Crystal record: TaTi2Si3C6 (P3m1)

The starting structure is that of SiC (F-43m), with 1/3 of the Si replaced by Ti and 1/6 of the Si replaced by Ta in one ordered arrangement.

r2SCAN: meta-GGA DFT (VASP), gave the structure
PBEsol: plane-wave DFT (VASP), relaxed for itself
PET-OMAD-S: machine-learned potential, relaxed for itself

Computing times, on virtual CPUs of a shared server
Method | k-points | One run
r2SCAN (VASP) | 12×12×2 | not given
r2SCAN (GPAW) | 12×12×2 | 8.1 min on 8 CPUs
PBEsol (VASP) | 12×12×2 | not given
TPSS (Quantum ESPRESSO) | 12×12×2 | not given
PET-OMAD-S | n/a | under 1 s on 1 CPU
One run is the wall time to compute the 12-atom cell from scratch, at fixed geometry with those k-points, plus any analysis of its bands, orbitals and charges, which differs between methods.

The density of states is a broadened average over interpolated bands, and can be 20% or more from the value at the Fermi level itself. The orbitals' densities at the program's own Fermi level add up to more than the r2SCAN density of states. Two such values in three are over 10% too low, and some by half. The formation energy's elemental references include diamond-cubic C.

Property | r2SCAN | PBEsol | PET-OMAD-S
Formation energy (eV/atom) | −0.247 | −0.112 | −0.111
Bulk modulus (GPa) | n/a | n/a | 189
Density of states within 0.4 eV of E_F (states/eV per atom) | 0.17 | 0.18 | n/a

At 0 K, PET-OMAD-S finds no imaginary vibration in a supercell of 48 atoms.

The crystal is trigonal (P3m1). Its primitive cell in POSCAR format:
TaTi2Si3C6
1.0
3.1994 0 0
-1.5997 2.7707 0
0 0 16.0694
C Si Ti Ta
6 3 2 1
Direct
0 0 0.0078
0.3333 0.6667 0.1631
0.6667 0.3333 0.3174
0 0 0.4933
0.3333 0.6667 0.6696
0.6667 0.3333 0.8534
0 0 0.1269
0.3333 0.6667 0.283
0.6667 0.3333 0.9712
0.6667 0.3333 0.4482
0 0 0.6205
0.3333 0.6667 0.7956